Relaxed structures: In2Si2O7

In In2Si2O7, one In atom in 10 was replaced by Sb or Te. All runs used one cell of 55 atoms, in which the atoms and the lattice relaxed.

In2Si2O7 (C2/m), relaxed in r2SCAN+SOC:
{"group": "C2/m", "cell": {"a": 6.65, "b": 8.633, "c": 4.711, "beta": 102.83}, "sites": [["In", "4g", 0, 0.3077, 0], ["O", "2c", 0, 0, 0.5], ["O", "4i", 0.1103, 0.5, 0.2828], ["O", "8j", 0.2349, 0.1558, 0.2186], ["Si", "4i", 0.2201, 0, 0.4101]]}

Sb substituting for In in In2Si2O7 (C2/m), 1 in 10, relaxed in r2SCAN:
{"group": "C2", "cell": {"a": 18.544, "b": 8.651, "c": 8.955, "beta": 112.49}, "sites": [["In", "2a", 0, 0.8975, 0], ["In", "4c", 0.1009, 0.7943, 0.4039], ["In", "4c", 0.1024, 0.412, 0.4067], ["In", "4c", 0.1982, 0.2959, 0.802], ["In", "4c", 0.2001, 0.9108, 0.8015], ["O", "2b", 0, 0.0773, 0.5], ["O", "4c", 0.0089, 0.939, 0.2514], ["O", "4c", 0.0148, 0.2485, 0.2672], ["O", "4c", 0.0218, 0.6029, 0.3671], ["O", "4c", 0.0766, 0.0996, 0.0292], ["O", "4c", 0.0926, 0.7541, 0.1475], ["O", "4c", 0.096, 0.5884, 0.9061], ["O", "4c", 0.1064, 0.4418, 0.1725], ["O", "4c", 0.108, 0.4457, 0.659], ["O", "4c", 0.1104, 0.7551, 0.6654], ["O", "4c", 0.1195, 0.1015, 0.7686], ["O", "4c", 0.1816, 0.6075, 0.4447], ["O", "4c", 0.1901, 0.9484, 0.5468], ["O", "4c", 0.191, 0.2592, 0.5488], ["O", "4c", 0.1932, 0.1015, 0.2978], ["O", "4c", 0.2083, 0.258, 0.0569], ["O", "4c", 0.2091, 0.9474, 0.0573], ["O", "4c", 0.2241, 0.6068, 0.163], ["Sb", "2a", 0, 0.291, 0], ["Si", "4c", 0.0248, 0.0937, 0.6923], ["Si", "4c", 0.0731, 0.6004, 0.7129], ["Si", "4c", 0.1298, 0.598, 0.1023], ["Si", "4c", 0.1728, 0.1023, 0.1064], ["Si", "4c", 0.2241, 0.1044, 0.4924]]}

Sb substituting for In in In2Si2O7 (C2/m), 1 in 10, relaxed in PBEsol:
{"group": "C2", "cell": {"a": 18.606, "b": 8.67, "c": 8.949, "beta": 112.68}, "sites": [["In", "2a", 0, 0.8984, 0], ["In", "4c", 0.1008, 0.7945, 0.4038], ["In", "4c", 0.1022, 0.4119, 0.4067], ["In", "4c", 0.1982, 0.2953, 0.8019], ["In", "4c", 0.2001, 0.9103, 0.8015], ["O", "2b", 0, 0.0788, 0.5], ["O", "4c", 0.0089, 0.9385, 0.2515], ["O", "4c", 0.0141, 0.2505, 0.2662], ["O", "4c", 0.0223, 0.6029, 0.3691], ["O", "4c", 0.0765, 0.0981, 0.0275], ["O", "4c", 0.0927, 0.7557, 0.148], ["O", "4c", 0.0959, 0.5894, 0.9055], ["O", "4c", 0.1042, 0.4416, 0.1697], ["O", "4c", 0.108, 0.4448, 0.6584], ["O", "4c", 0.1103, 0.756, 0.664], ["O", "4c", 0.1203, 0.1011, 0.7703], ["O", "4c", 0.1809, 0.6069, 0.4415], ["O", "4c", 0.1904, 0.9471, 0.5473], ["O", "4c", 0.191, 0.2598, 0.5489], ["O", "4c", 0.1938, 0.101, 0.298], ["O", "4c", 0.2082, 0.2585, 0.0564], ["O", "4c", 0.2095, 0.9459, 0.0567], ["O", "4c", 0.2242, 0.6059, 0.1652], ["Sb", "2a", 0, 0.2926, 0], ["Si", "4c", 0.0251, 0.0943, 0.6936], ["Si", "4c", 0.073, 0.6006, 0.7112], ["Si", "4c", 0.1296, 0.5988, 0.1028], ["Si", "4c", 0.1728, 0.1014, 0.1052], ["Si", "4c", 0.2244, 0.104, 0.4937]]}

Sb substituting for In in In2Si2O7 (C2/m), 1 in 10, relaxed in r2SCAN+SOC:
{"group": "C2", "cell": {"a": 18.543, "b": 8.651, "c": 8.955, "beta": 112.49}, "sites": [["In", "2a", 0, 0.8974, 0], ["In", "4c", 0.1009, 0.7943, 0.4039], ["In", "4c", 0.1025, 0.412, 0.4067], ["In", "4c", 0.1982, 0.2959, 0.802], ["In", "4c", 0.2001, 0.9108, 0.8015], ["O", "2b", 0, 0.0773, 0.5], ["O", "4c", 0.0089, 0.9389, 0.2514], ["O", "4c", 0.0148, 0.2485, 0.2672], ["O", "4c", 0.0218, 0.6029, 0.367], ["O", "4c", 0.0765, 0.0996, 0.0292], ["O", "4c", 0.0926, 0.7541, 0.1475], ["O", "4c", 0.0961, 0.5885, 0.9062], ["O", "4c", 0.1065, 0.4417, 0.1726], ["O", "4c", 0.108, 0.4457, 0.659], ["O", "4c", 0.1104, 0.7551, 0.6654], ["O", "4c", 0.1195, 0.1015, 0.7686], ["O", "4c", 0.1817, 0.6075, 0.4448], ["O", "4c", 0.1901, 0.9484, 0.5468], ["O", "4c", 0.191, 0.2593, 0.5487], ["O", "4c", 0.1932, 0.1015, 0.2978], ["O", "4c", 0.2083, 0.2581, 0.0569], ["O", "4c", 0.209, 0.9474, 0.0573], ["O", "4c", 0.2241, 0.6068, 0.163], ["Sb", "2a", 0, 0.2908, 0], ["Si", "4c", 0.0248, 0.0937, 0.6923], ["Si", "4c", 0.0731, 0.6004, 0.7129], ["Si", "4c", 0.1298, 0.598, 0.1023], ["Si", "4c", 0.1728, 0.1023, 0.1064], ["Si", "4c", 0.2241, 0.1044, 0.4924]]}

Sb substituting for In in In2Si2O7 (C2/m), 1 in 10, relaxed in HSE06:
{"group": "C2", "cell": {"a": 18.541, "b": 8.668, "c": 8.954, "beta": 112.71}, "sites": [["In", "2a", 0, 0.898, 0], ["In", "4c", 0.1009, 0.7934, 0.4036], ["In", "4c", 0.1023, 0.4127, 0.4059], ["In", "4c", 0.1981, 0.295, 0.8017], ["In", "4c", 0.2001, 0.9113, 0.8013], ["O", "2b", 0, 0.0783, 0.5], ["O", "4c", 0.0095, 0.9395, 0.2521], ["O", "4c", 0.0148, 0.2482, 0.2671], ["O", "4c", 0.0216, 0.6028, 0.3672], ["O", "4c", 0.0769, 0.0989, 0.0292], ["O", "4c", 0.0922, 0.7542, 0.1466], ["O", "4c", 0.0965, 0.5892, 0.906], ["O", "4c", 0.1053, 0.4434, 0.1714], ["O", "4c", 0.1087, 0.4464, 0.6593], ["O", "4c", 0.1109, 0.7548, 0.6656], ["O", "4c", 0.1194, 0.1011, 0.7691], ["O", "4c", 0.1818, 0.6076, 0.4437], ["O", "4c", 0.1896, 0.9487, 0.5459], ["O", "4c", 0.1902, 0.2586, 0.5475], ["O", "4c", 0.1938, 0.1012, 0.2977], ["O", "4c", 0.2087, 0.2575, 0.0573], ["O", "4c", 0.2099, 0.9476, 0.0577], ["O", "4c", 0.2241, 0.6066, 0.1641], ["Sb", "2a", 0, 0.2887, 0], ["Si", "4c", 0.0246, 0.0938, 0.6923], ["Si", "4c", 0.0735, 0.6005, 0.7126], ["Si", "4c", 0.1296, 0.5985, 0.1021], ["Si", "4c", 0.1733, 0.1018, 0.1063], ["Si", "4c", 0.2238, 0.1043, 0.4923]]}

Te substituting for In in In2Si2O7 (C2/m), 1 in 10, relaxed in r2SCAN (doubtful: a missing or small moment may come from starting with too little spin, or none):
{"group": "C2", "cell": {"a": 18.414, "b": 8.667, "c": 9.02, "beta": 112.49}, "sites": [["In", "2a", 0, 0.9018, 0], ["In", "4c", 0.0994, 0.7955, 0.4021], ["In", "4c", 0.1027, 0.4121, 0.4141], ["In", "4c", 0.1986, 0.9117, 0.801], ["In", "4c", 0.1995, 0.2947, 0.8037], ["O", "2b", 0, 0.0232, 0.5], ["O", "4c", 0.0063, 0.9356, 0.2415], ["O", "4c", 0.0214, 0.6031, 0.3684], ["O", "4c", 0.0226, 0.2387, 0.3097], ["O", "4c", 0.0775, 0.1052, 0.0412], ["O", "4c", 0.0929, 0.7564, 0.1475], ["O", "4c", 0.0955, 0.5956, 0.9052], ["O", "4c", 0.0973, 0.4451, 0.1619], ["O", "4c", 0.1102, 0.4472, 0.6643], ["O", "4c", 0.112, 0.7538, 0.6645], ["O", "4c", 0.1181, 0.1026, 0.7643], ["O", "4c", 0.1793, 0.6043, 0.4354], ["O", "4c", 0.1882, 0.9516, 0.5431], ["O", "4c", 0.1951, 0.2626, 0.554], ["O", "4c", 0.1993, 0.1105, 0.3021], ["O", "4c", 0.208, 0.9498, 0.058], ["O", "4c", 0.2088, 0.2601, 0.056], ["O", "4c", 0.2228, 0.602, 0.1629], ["Si", "4c", 0.023, 0.0835, 0.6827], ["Si", "4c", 0.074, 0.6016, 0.7137], ["Si", "4c", 0.1278, 0.6007, 0.0992], ["Si", "4c", 0.1742, 0.1059, 0.1106], ["Si", "4c", 0.2253, 0.1063, 0.4947], ["Te", "2a", 0, 0.3025, 0]]}

Te substituting for In in In2Si2O7 (C2/m), 1 in 10, relaxed in PBEsol:
{"group": "C2", "cell": {"a": 18.553, "b": 8.702, "c": 8.957, "beta": 112.4}, "sites": [["In", "2a", 0, 0.8961, 0], ["In", "4c", 0.1008, 0.793, 0.4039], ["In", "4c", 0.1024, 0.4105, 0.4088], ["In", "4c", 0.199, 0.9095, 0.8012], ["In", "4c", 0.1997, 0.2952, 0.8027], ["O", "2b", 0, 0.0953, 0.5], ["O", "4c", 0.0084, 0.9394, 0.2527], ["O", "4c", 0.0147, 0.2491, 0.2589], ["O", "4c", 0.0227, 0.6005, 0.3697], ["O", "4c", 0.0757, 0.1021, 0.0329], ["O", "4c", 0.0927, 0.7555, 0.1482], ["O", "4c", 0.0947, 0.5901, 0.9039], ["O", "4c", 0.0986, 0.4425, 0.1626], ["O", "4c", 0.1078, 0.4431, 0.6591], ["O", "4c", 0.1097, 0.7545, 0.6625], ["O", "4c", 0.1202, 0.1024, 0.7724], ["O", "4c", 0.1803, 0.6031, 0.4377], ["O", "4c", 0.1899, 0.9465, 0.547], ["O", "4c", 0.1914, 0.2586, 0.5496], ["O", "4c", 0.195, 0.1038, 0.2993], ["O", "4c", 0.2073, 0.9464, 0.0564], ["O", "4c", 0.2078, 0.2599, 0.056], ["O", "4c", 0.2232, 0.6027, 0.164], ["Si", "4c", 0.0254, 0.0955, 0.6942], ["Si", "4c", 0.0726, 0.5993, 0.71], ["Si", "4c", 0.1284, 0.599, 0.1], ["Si", "4c", 0.1734, 0.1036, 0.1069], ["Si", "4c", 0.2247, 0.1025, 0.4947], ["Te", "2a", 0, 0.292, 0]]}

Te substituting for In in In2Si2O7 (C2/m), 1 in 10, relaxed in r2SCAN+SOC (doubtful: a missing or small moment may come from starting with too little spin, or none):
{"group": "C2", "cell": {"a": 18.419, "b": 8.666, "c": 9.02, "beta": 112.49}, "sites": [["In", "2a", 0, 0.9019, 0], ["In", "4c", 0.0995, 0.7955, 0.4021], ["In", "4c", 0.1027, 0.4121, 0.4139], ["In", "4c", 0.1987, 0.9116, 0.8011], ["In", "4c", 0.1994, 0.2947, 0.8037], ["O", "2b", 0, 0.0245, 0.5], ["O", "4c", 0.0063, 0.9356, 0.2418], ["O", "4c", 0.0214, 0.6032, 0.3684], ["O", "4c", 0.0223, 0.2391, 0.3084], ["O", "4c", 0.0775, 0.1047, 0.0408], ["O", "4c", 0.0929, 0.7564, 0.1474], ["O", "4c", 0.0955, 0.5952, 0.9052], ["O", "4c", 0.0975, 0.4452, 0.1624], ["O", "4c", 0.1101, 0.4472, 0.6641], ["O", "4c", 0.112, 0.7539, 0.6646], ["O", "4c", 0.1182, 0.1025, 0.7645], ["O", "4c", 0.1793, 0.6045, 0.4356], ["O", "4c", 0.1883, 0.9514, 0.5432], ["O", "4c", 0.1949, 0.2625, 0.5539], ["O", "4c", 0.1991, 0.1103, 0.302], ["O", "4c", 0.2082, 0.9497, 0.058], ["O", "4c", 0.2088, 0.2601, 0.056], ["O", "4c", 0.2229, 0.6022, 0.163], ["Si", "4c", 0.0231, 0.0838, 0.683], ["Si", "4c", 0.074, 0.6016, 0.7137], ["Si", "4c", 0.1279, 0.6007, 0.0993], ["Si", "4c", 0.1742, 0.1057, 0.1105], ["Si", "4c", 0.2253, 0.1062, 0.4946], ["Te", "2a", 0, 0.3025, 0]]}

Te substituting for In in In2Si2O7 (C2/m), 1 in 10, relaxed in HSE06 (doubtful: a missing or small moment may come from starting with too little spin, or none):
{"group": "C2", "cell": {"a": 18.423, "b": 8.672, "c": 9.024, "beta": 112.74}, "sites": [["In", "2a", 0, 0.9031, 0], ["In", "4c", 0.0995, 0.7945, 0.4013], ["In", "4c", 0.1024, 0.4122, 0.4133], ["In", "4c", 0.1986, 0.9119, 0.8009], ["In", "4c", 0.1994, 0.2939, 0.8035], ["O", "2b", 0, 0.0274, 0.5], ["O", "4c", 0.0072, 0.9368, 0.2428], ["O", "4c", 0.0213, 0.6031, 0.3684], ["O", "4c", 0.0217, 0.2404, 0.3068], ["O", "4c", 0.0776, 0.1056, 0.041], ["O", "4c", 0.0923, 0.756, 0.146], ["O", "4c", 0.0961, 0.4459, 0.1599], ["O", "4c", 0.0962, 0.5953, 0.9047], ["O", "4c", 0.1108, 0.4476, 0.6639], ["O", "4c", 0.1122, 0.7538, 0.6646], ["O", "4c", 0.1183, 0.102, 0.7654], ["O", "4c", 0.1793, 0.6038, 0.4345], ["O", "4c", 0.1879, 0.951, 0.5421], ["O", "4c", 0.1942, 0.2613, 0.5528], ["O", "4c", 0.1996, 0.1099, 0.3021], ["O", "4c", 0.2086, 0.9498, 0.0586], ["O", "4c", 0.2093, 0.2595, 0.0565], ["O", "4c", 0.2228, 0.6018, 0.164], ["Si", "4c", 0.0229, 0.0846, 0.6833], ["Si", "4c", 0.0744, 0.6016, 0.7132], ["Si", "4c", 0.1275, 0.6007, 0.0986], ["Si", "4c", 0.1745, 0.1056, 0.1105], ["Si", "4c", 0.2251, 0.1056, 0.4946], ["Te", "2a", 0, 0.3012, 0]]}
